Relaxed structures: HfVS4

In a sheet of HfVS4, every Hf atom was replaced by Ti, Zr or Sn. Each began in the structure of HfVS4, and the atoms and the in-plane lattice relaxed within its symmetry.

A sheet of TiVS4, spin-polarized, relaxed in PBE (VASP):
6
Lattice="5.7354 0 0 0 3.3078 0 0 0 15.8906" pbc="T T F"
S 1.885 0 6.492
S 4.814 1.654 6.51
V 0 0 7.945
Ti 2.868 1.654 7.945
S 3.851 0 9.399
S 0.922 1.654 9.381

A sheet of ZrVS4, spin-polarized, relaxed in PBE (VASP):
6
Lattice="6.0281 0 0 0 3.4736 0 0 0 15.9594" pbc="T T F"
S 1.905 0 6.495
S 5.137 1.737 6.566
V 0 0 7.98
Zr 3.014 1.737 7.98
S 0.891 1.737 9.394
S 4.123 0 9.464

A sheet of TiVS4, held on the lattice of HfVS4, spin-polarized, relaxed in PBE (VASP):
6
Lattice="6.0013 0 0 0 3.4553 0 0 0 15.9677" pbc="T T F"
S 1.978 0 6.593
S 5.039 1.728 6.609
V 0 0 7.984
Ti 3.001 1.728 7.984
S 4.024 0 9.375
S 0.962 1.728 9.359
